Crystal record: In2AsAlN4 (Pm)

This crystal was built from In2GaAlN4 (Pm; itself made from InGaN2 by substitution) by replacing Ga by As.

We optimised the atoms and lattice with plane-wave PBE in VASP, keeping the symmetry. We then ran the hybrid HSE06@PBE (GPAW) on the result. For comparison we relaxed it with the machine-learned potential PET-OMat-S.

Computing times, on virtual CPUs of a shared server
Method | k-points | One run
PBE (VASP) | 5×8×5 | not given
TPSS (VASP) | 5×8×5 | not given
HSE06@PBE (GPAW) | 3×4×3 | 4 min on 2 CPUs
PET-OMat-S | n/a | under 1 s on 1 CPU
One run is the wall time to compute the 8-atom cell from scratch, at fixed geometry with those k-points, plus any analysis of its bands, orbitals and charges, which differs between methods.

The HSE06@PBE k-mesh misses a band edge, which was reached by a step of 0.33 eV along the PBE bands. A review of the runs doubts the volume per atom, band gap and formation energy from TPSS (VASP), as this method may have relaxed the cell to another structure than the given one.

data_In2AsAlN4
_symmetry_space_group_name_H-M 'Pm'
_symmetry_Int_Tables_number 6
_cell_length_a 5.462
_cell_length_b 3.328
_cell_length_c 6.46
_cell_angle_alpha 90
_cell_angle_beta 94.15
_cell_angle_gamma 90
loop_
_atom_site_label
_atom_site_fract_x
_atom_site_fract_y
_atom_site_fract_z
N1 0.8799 0.5 0.1474
N2 0.4307 0 0.9775
N3 0.8308 0 0.6584
N4 0.3592 0.5 0.5955
Al1 0.4871 0 0.6765
As1 0.5288 0.5 0.1502
In1 0.0161 0 0.9638
In2 0.9843 0.5 0.4974

Al has 4 N at 1.86 to 1.99 Å; In has 4 N at 2.10 to 2.29 Å; As has 3 N at 1.92 to 2.05 Å.

At 0 K, PET-OMat-S finds no imaginary vibration in a supercell of 32 atoms.

Property | PBE | HSE06@PBE | PET-OMat-S
Band gap (eV) | 0.29 | 1.03 | n/a
Formation energy (eV/atom) | −0.043 | n/a | −0.097
Volume per atom (Å³) | 14.64 | n/a | 14.58
Bulk modulus (GPa) | n/a | n/a | 109